Computed properties of AgHg2Cu3 (P-3m1)

AgHg2Cu3 was modelled from AuCu (P4/mmm) by replacing Au by Pd, then replacing 66.7% of the Pd by Hg in an ordered pattern, then replacing Pd by Ag.

The geometry is from r2SCAN (our DFT code, 500 eV cutoff) under symmetry constraints. Values from the hybrid HSE06 (our DFT code), PBEsol (our DFT code) and r2SCAN+SOC (our DFT code) follow a separate relaxation.

Computing times, on virtual CPUs of a shared AMD EPYC server
Method | k-points | One run
r2SCAN (our DFT code) | 9×9×7 | 45 s on 1 CPU
PBEsol (our DFT code) | 9×9×7 | 32 s on 1 CPU
mTASK (VASP) | 9×9×7 | not given
r2SCAN+SOC (our DFT code) | 9×9×7 | 87 s on 2 CPUs
HSE06 (our DFT code) | 7×7×6 | 35 s on 4 CPUs
One run is the wall time to compute the 6-atom cell from scratch, at fixed geometry with those k-points, plus any analysis of its bands, orbitals and charges, which differs between methods.

HSE06 tends to make a metal's bands too wide and its moments too large, so a GGA is often nearer to measurement. The density of states is a broadened average over interpolated bands, and can be 20% or more from the value at the Fermi level itself.

The crystal is trigonal (P-3m1). Its primitive cell in fractional coordinates:
a, b, c = 4.45, 4.45, 5.423 Å; α, β, γ = 90°, 90°, 60°
Cu 0 0 0
Cu 0.3333 0.3333 0.3192
Cu 0.6667 0.6667 0.6808
Hg 0.3333 0.3333 0.8137
Hg 0.6667 0.6667 0.1863
Ag 0 0 0.5

Formation energy (eV/atom): r2SCAN gives 0.146, HSE06 gives 0.048, PBEsol gives 0.094, r2SCAN+SOC gives 0.104
Volume per atom (Å³): r2SCAN gives 15.50, HSE06 gives 15.95, PBEsol gives 15.11, r2SCAN+SOC gives 15.40
Bulk modulus (GPa): HSE06 gives 96, PBEsol gives 127
Density of states at E_F (states/eV per atom): r2SCAN gives 0.28, HSE06 gives 0.26, PBEsol gives 0.29, r2SCAN+SOC gives 0.28
Shear modulus (GPa): PBEsol gives 27
Debye temperature from elasticity (K): PBEsol gives 198
Highest phonon at Γ (cm⁻¹): r2SCAN gives 162, HSE06 gives 160, PBEsol gives 172

It has no band gap in r2SCAN. It has none in HSE06 either.

At 0 K, r2SCAN finds no imaginary vibration at the zone centre, though the machine-learned potential PET-OMat-S finds a vibration that is very soft or unstable. In r2SCAN it is unstable against its elements.